Crystal record: V2WMoTe8 (P-6m2)

V2WMoTe8 was modelled from V2WMoS8 (P-6m2; itself made from MoS2 by substitution) by replacing S by Te.

Method
The geometry is from rev-vdW-DF2 (VASP, 520 eV cutoff) under symmetry constraints. Single-point runs followed with LDA+U (GPAW; U = 3.25 eV on V 3d) and r2SCAN (GPAW).

Computing times, on virtual CPUs of a shared server
Method | k-points | One run
rev-vdW-DF2 (VASP) | 10×10×1 | not given
LDA+U (GPAW) | 10×10×1 | 11 min on 4 CPUs
r2SCAN (GPAW) | 10×10×1 | 23 min on 8 CPUs
One run is the wall time to compute the 12-atom cell from scratch, at fixed geometry with those k-points, plus any analysis of its bands, orbitals and charges, which differs between methods.

The density of states is a broadened average over interpolated bands, and can be 20% or more from the value at the Fermi level itself. Spin-orbit coupling is left out of the properties listed below, though the crystal holds Te and W. The spins were started parallel, and another order may lie lower.

Structure
The crystal is hexagonal (P-6m2). Its primitive cell in extended XYZ format, in Å:
12
Lattice="-1.7793 3.0819 0 -1.7793 -3.0819 0 0 0 27.5966" pbc="T T T"
Te -1.779 -1.027 25.792
Te 0 0 22.465
Te -1.779 -1.027 1.805
Te 0 0 18.969
Te -1.779 -1.027 11.985
Te 0 0 8.627
Te -1.779 -1.027 15.612
Te 0 0 5.132
V -1.779 -1.027 20.719
V -1.779 -1.027 6.878
Mo 0 0 0
W 0 0 13.798

Properties
Property | rev-vdW-DF2 | LDA+U | r2SCAN
Band gap (eV) | 0.00 | 0.00 | 0.12
Formation energy (eV/atom) | −0.225 | n/a | n/a
Spin moment per atom (μB) | 0.14 | 0.25 | 0.17
Volume per atom (Å³) | 25.22 | n/a | n/a
Density of states within 0.4 eV of E_F (states/eV per atom) | 0.37 | 0.38 | n/a

It has no band gap in rev-vdW-DF2, and the states at the Fermi level are mainly V d and Te p.